Hexagonal ZnNi2In from first principles

ZnNi2In was built from MgNi2In (P63/mmc) by replacing Mg by Zn.

Method
The geometry is from r2SCAN (our DFT code, 500 eV cutoff) under symmetry constraints. Values from PBEsol (our DFT code) follow a separate relaxation.

Computing times, on virtual CPUs of a shared AMD EPYC server
Method | k-points | One run
r2SCAN (our DFT code) | 10×10×5 | 45 s on 1 CPU
PBEsol (our DFT code) | 10×10×5 | 33 s on 1 CPU
r2SCAN+rVV10 (our DFT code) | 10×10×5 | 75 s on 1 CPU
OFR2 (VASP) | 10×10×5 | not given
HSE06 (our DFT code) | 8×8×4 | 51 s on 4 CPUs
HSE12 (our DFT code) | 8×8×4 | 46 s on 4 CPUs
One run is the wall time to compute the 8-atom cell from scratch, at fixed geometry with those k-points, plus any analysis of its bands, orbitals and charges, which differs between methods.

The properties listed below are for a state with no moment on Ni. The resistivity is only the part that phonons cause in a perfect, ordered crystal, by the Boltzmann equation with harmonic phonons and no thermal expansion. In tests, half of 74 compounds measured 1.1 to 2 times r2SCAN's value, or 1.2 to 2.1 times PBEsol's, in part from their defects. A quarter measured more, carbides often several times as much, and a few about a third less than was computed. The mean over directions is the inverse of the mean conductivity, and is near a polycrystal's value.

Properties
Property | r2SCAN | PBEsol
Formation energy (eV/atom) | −0.163 | −0.176
Volume per atom (Å³) | 14.07 | 13.90
Resistivity from phonons at 300 K (mean over directions), in μΩ cm | 8.5 | 7.9
Bulk modulus (GPa) | n/a | 140

It has no band gap in r2SCAN. It has none in HSE06 or HSE12 either.

Stability
At 0 K, r2SCAN finds no imaginary vibration in a supercell of 256 atoms.

Structure
The crystal is hexagonal (P63/mmc). Its primitive cell in fractional coordinates:
a, b, c = 4.084, 4.084, 7.792 Å; α, β, γ = 90°, 90°, 120°
Zn 0 0 0
Zn 0 0 0.5
Ni 0.3333 0.6667 0.5836
Ni 0.6667 0.3333 0.4164
Ni 0.6667 0.3333 0.0836
Ni 0.3333 0.6667 0.9164
In 0.3333 0.6667 0.25
In 0.6667 0.3333 0.75